Computed properties of Al4P2AsSb (P-42m)

This crystal was modelled from In4P2AsSb (P-42m; itself made from In2PAs by substitution) by replacing In by Al.

The geometry is from PBE (VASP, 450 eV cutoff) under symmetry constraints. Single-point runs followed with the hybrid HSE06 (PySCF) and PBE+SOC (GPAW).

Computing times, on virtual CPUs of a shared server
Method | k-points | One run
PBE (VASP) | 4×4×4 | not given
PBE+SOC (GPAW) | 4×4×4 | 1.7 min on 2 CPUs
r2SCAN (GPAW) | 4×4×4 | 74 s on 2 CPUs
HSE06 (PySCF) | 2×2×2 | not given
One run is the wall time to compute the 8-atom cell from scratch, at fixed geometry with those k-points, plus any analysis of its bands, orbitals and charges, which differs between methods.

The formation energy's elemental references include orthorhombic P.

Band gap (eV): PBE gives 0.58, HSE06 gives 1.20, PBE+SOC gives 0.45
Formation energy (eV/atom): PBE gives −0.424
Volume per atom (Å³): PBE gives 23.66
Bulk modulus (GPa): PBE gives 68

In PBE the gap is direct; the valence edge is mainly Sb p, As p and P p. The machine-learned potential MACE-MPA-0+D3(BJ) disagrees on the bulk modulus, giving 88 GPa.

At 0 K, PBE finds no imaginary vibration at the zone centre.

data_Al4P2AsSb
_symmetry_space_group_name_H-M 'P-42m'
_symmetry_Int_Tables_number 111
_cell_length_a 5.738
_cell_length_b 5.738
_cell_length_c 5.747
_cell_angle_alpha 90
_cell_angle_beta 90
_cell_angle_gamma 90
loop_
_atom_site_label
_atom_site_fract_x
_atom_site_fract_y
_atom_site_fract_z
P1 0 0.5 0.5
As1 0.5 0.5 0
Al1 0.2588 0.2588 0.2685
Sb1 0 0 0